Relaxed structures: ScTa2Ru

Films of ScTa2Ru were cut with (010) or (100) faces. Each has the bulk's composition, and bare surfaces. Indices refer to the conventional cell of the ordered crystal (Immm). The in-plane lattice was held at the bulk's, and all atoms relaxed.

ScTa2Ru (Immm), relaxed in r2SCAN+SOC:
{"group": "Immm", "cell": {"a": 3.195, "b": 4.541, "c": 9.598}, "sites": [["Ru", "2c", 0, 0, 0.5], ["Sc", "2a", 0, 0, 0], ["Ta", "4j", 0, 0.5, 0.2319]]}

The (100) surface of ScTa2Ru (Immm), 9.5 Å film, relaxed in r2SCAN:
24
Lattice="9.6146 0 0 0 4.5237 0 0 0 20.9516" pbc="T T F"
Sc 4.807 2.262 6.309
Ta 2.607 0 6.63
Ta 7.007 0 6.63
Ru 0 2.262 6.808
Ru 4.807 0 7.89
Ta 2.231 2.262 8.042
Ta 7.383 2.262 8.042
Sc 0 0 8.088
Sc 4.807 2.262 9.615
Ta 2.556 0 9.678
Ta 7.058 0 9.678
Ru 0 2.262 9.799
Ru 4.807 0 11.153
Sc 0 0 11.337
Ta 2.251 2.262 11.274
Ta 7.363 2.262 11.274
Ta 2.576 0 12.91
Ta 7.039 0 12.91
Sc 4.807 2.262 12.863
Ru 0 2.262 13.062
Ru 4.807 0 14.144
Ta 2.2 2.262 14.321
Ta 7.414 2.262 14.321
Sc 0 0 14.643

The (100) surface of ScTa2Ru (Immm), 9.5 Å film, relaxed in PBEsol:
24
Lattice="9.4997 0 0 0 4.4937 0 0 0 20.9516" pbc="T T F"
Sc 4.75 2.247 6.329
Ta 2.567 0 6.64
Ta 6.933 0 6.64
Ru 0 2.247 6.837
Ru 4.75 0 7.928
Sc 0 0 8.096
Ta 2.233 2.247 8.058
Ta 7.267 2.247 8.058
Sc 4.75 2.247 9.635
Ta 2.524 0 9.677
Ta 6.976 0 9.677
Ru 0 2.247 9.79
Ru 4.75 0 11.161
Sc 0 0 11.317
Ta 2.226 2.247 11.275
Ta 7.274 2.247 11.275
Ta 2.517 0 12.893
Ta 6.983 0 12.893
Sc 4.75 2.247 12.856
Ru 0 2.247 13.023
Ru 4.75 0 14.115
Ta 2.183 2.247 14.312
Ta 7.317 2.247 14.312
Sc 0 0 14.622

The (100) surface of ScTa2Ru (Immm), 9.5 Å film, relaxed in r2SCAN+SOC:
24
Lattice="9.5977 0 0 0 4.541 0 0 0 20.9516" pbc="T T F"
Sc 4.799 2.271 6.319
Ta 2.599 0 6.639
Ta 6.999 0 6.639
Ru 0 2.271 6.807
Ru 4.799 0 7.898
Ta 2.225 2.271 8.045
Ta 7.373 2.271 8.045
Sc 0 0 8.093
Sc 4.799 2.271 9.615
Ta 2.553 0 9.682
Ta 7.044 0 9.682
Ru 0 2.271 9.795
Ru 4.799 0 11.157
Sc 0 0 11.337
Ta 2.245 2.271 11.27
Ta 7.352 2.271 11.27
Ta 2.574 0 12.906
Ta 7.024 0 12.906
Sc 4.799 2.271 12.859
Ru 0 2.271 13.054
Ru 4.799 0 14.145
Ta 2.2 2.271 14.312
Ta 7.398 2.271 14.312
Sc 0 0 14.633
